Relaxed structures: In3GaTeSe3

Shear strain was applied to In3GaTeSe3 between [11-20] and [1-100]. The strain is the decrease of the right angle between them, in hundredths of a radian. Indices refer to the conventional cell of the ordered crystal (P3m1). Only the atoms relaxed in the strained cells.

In3GaTeSe3 (P3m1), relaxed in PBE+D3 (GPAW):
{"group": "P3m1", "cell": {"a": 4.065, "c": 16.874}, "sites": [["Ga", "1a", 0, 0, 0.16], ["In", "1a", 0, 0, 0.3149], ["In", "1c", "2/3", "1/3", 0.6731], ["In", "1c", "2/3", "1/3", 0.8383], ["Se", "1a", 0, 0, 0.5981], ["Se", "1a", 0, 0, 0.9129], ["Se", "1c", "2/3", "1/3", 0.0976], ["Te", "1c", "2/3", "1/3", 0.405]]}

In3GaTeSe3 (P3m1), relaxed in optB88-vdW (SIESTA):
{"group": "P3m1", "cell": {"a": 4.123, "c": 16.842}, "sites": [["Ga", "1a", 0, 0, 0.1581], ["In", "1a", 0, 0, 0.3158], ["In", "1c", "2/3", "1/3", 0.6721], ["In", "1c", "2/3", "1/3", 0.8403], ["Se", "1a", 0, 0, 0.5951], ["Se", "1a", 0, 0, 0.9165], ["Se", "1c", "2/3", "1/3", 0.0943], ["Te", "1c", "2/3", "1/3", 0.4076]]}

In3GaTeSe3 (P3m1), +0.75% shear strain between [11-20] and [1-100], relaxed in PBE+D3(BJ) (VASP):
8
Lattice="2.0315 3.5035 0 2.0053 -3.4884 0 0 0 -16.773" pbc="T T T"
Se 2.03 1.173 -15.343
In 2.015 -1.158 -14.06
In 2.014 -1.158 -11.265
Se 2.03 1.173 -9.973
Te 2.009 -1.158 -6.852
In 2.026 1.172 -5.302
Ga 2.018 1.174 -2.683
Se 2.006 -1.157 -1.615

In3GaTeSe3 (P3m1), +0.75% shear strain between [11-20] and [1-100], relaxed in optB88-vdW (SIESTA):
8
Lattice="2.0746 3.5778 0 2.0478 -3.5623 0 0 0 -16.8438" pbc="T T T"
Se 2.068 1.197 -15.438
In 2.052 -1.183 -14.154
In 2.054 -1.183 -11.32
Se 2.069 1.197 -10.022
Te 2.054 -1.181 -6.866
In 2.071 1.199 -5.321
Ga 2.067 1.198 -2.664
Se 2.055 -1.182 -1.589

In3GaTeSe3 (P3m1), +1.5% shear strain between [11-20] and [1-100], relaxed in PBE+D3(BJ) (VASP):
8
Lattice="2.0446 3.5111 0 1.9922 -3.4808 0 0 0 -16.773" pbc="T T T"
Se 2.041 1.181 -15.343
In 2.009 -1.15 -14.06
In 2.009 -1.15 -11.265
Se 2.04 1.18 -9.973
Te 1.999 -1.15 -6.852
In 2.034 1.181 -5.302
Ga 2.019 1.18 -2.682
Se 1.996 -1.151 -1.615

In3GaTeSe3 (P3m1), +1.5% shear strain between [11-20] and [1-100], relaxed in optB88-vdW (SIESTA):
8
Lattice="2.0879 3.5855 0 2.0344 -3.5546 0 0 0 -16.8438" pbc="T T T"
Se 2.076 1.204 -15.437
In 2.045 -1.176 -14.153
In 2.048 -1.176 -11.32
Se 2.078 1.204 -10.022
Te 2.047 -1.173 -6.868
In 2.081 1.207 -5.322
Ga 2.069 1.207 -2.665
Se 2.045 -1.173 -1.59

In3GaTeSe3 (P3m1), +2.25% shear strain between [11-20] and [1-100], relaxed in PBE+D3(BJ) (VASP):
8
Lattice="2.0577 3.5187 0 1.9791 -3.4732 0 0 0 -16.773" pbc="T T T"
Se 2.053 1.188 -15.343
In 2.006 -1.143 -14.06
In 2.006 -1.143 -11.265
Se 2.052 1.187 -9.973
Te 1.988 -1.141 -6.852
In 2.04 1.189 -5.302
Ga 2.019 1.187 -2.682
Se 1.984 -1.143 -1.615

In3GaTeSe3 (P3m1), +2.25% shear strain between [11-20] and [1-100], relaxed in PBE+D3 (GPAW):
8
Lattice="2.072 3.5431 0 1.9928 -3.4973 0 0 0 -16.8734" pbc="T T T"
Se 2.073 1.196 -15.404
In 2.027 -1.151 -14.146
In 2.026 -1.151 -11.358
Se 2.072 1.196 -10.092
Te 1.995 -1.15 -6.834
In 2.047 1.197 -5.313
Ga 2.027 1.196 -2.701
Se 1.992 -1.15 -1.648

In3GaTeSe3 (P3m1), +2.25% shear strain between [11-20] and [1-100], relaxed in optB88-vdW (SIESTA):
8
Lattice="2.1013 3.5932 0 2.021 -3.5469 0 0 0 -16.8438" pbc="T T T"
Se 2.091 1.211 -15.438
In 2.045 -1.169 -14.154
In 2.046 -1.17 -11.32
Se 2.091 1.209 -10.023
Te 2.033 -1.164 -6.867
In 2.084 1.216 -5.321
Ga 2.068 1.216 -2.664
Se 2.031 -1.163 -1.589
